Relaxed structures: TaNbO5

The Nb and Ta atoms of TaNbO5 were arranged in different patterns on the sites that they share. All patterns used one cell of 14 atoms with 4 of these sites, and the atoms and the lattice relaxed.

TaNbO5 (P2/m), relaxed in PBEsol:
{"group": "P2/m", "cell": {"a": 3.911, "b": 3.83, "c": 12.928, "beta": 90.52}, "sites": [["Nb", "2n", 0.0547, 0.5, 0.6462], ["O", "1a", 0, 0, 0], ["O", "1f", 0, 0.5, 0.5], ["O", "2m", 0.0043, 0, 0.6851], ["O", "2m", 0.4895, 0, 0.8504], ["O", "2n", 0.0015, 0.5, 0.185], ["O", "2n", 0.4869, 0.5, 0.3516], ["Ta", "2m", 0.0378, 0, 0.1466]]}

TaNbO5 (Cm), relaxed in PBEsol:
{"group": "Cm", "cell": {"a": 12.929, "b": 3.831, "c": 3.91, "beta": 90.53}, "sites": [["Nb", "2a", 0.1457, 0, 0.0493], ["O", "2a", 0.0007, 0, 0.9973], ["O", "2a", 0.1504, 0, 0.5084], ["O", "2a", 0.1861, 0.5, 0.9995], ["O", "2a", 0.3161, 0, 0.9941], ["O", "2a", 0.3523, 0.5, 0.4851], ["Ta", "2a", 0.3529, 0.5, 0.9575]]}
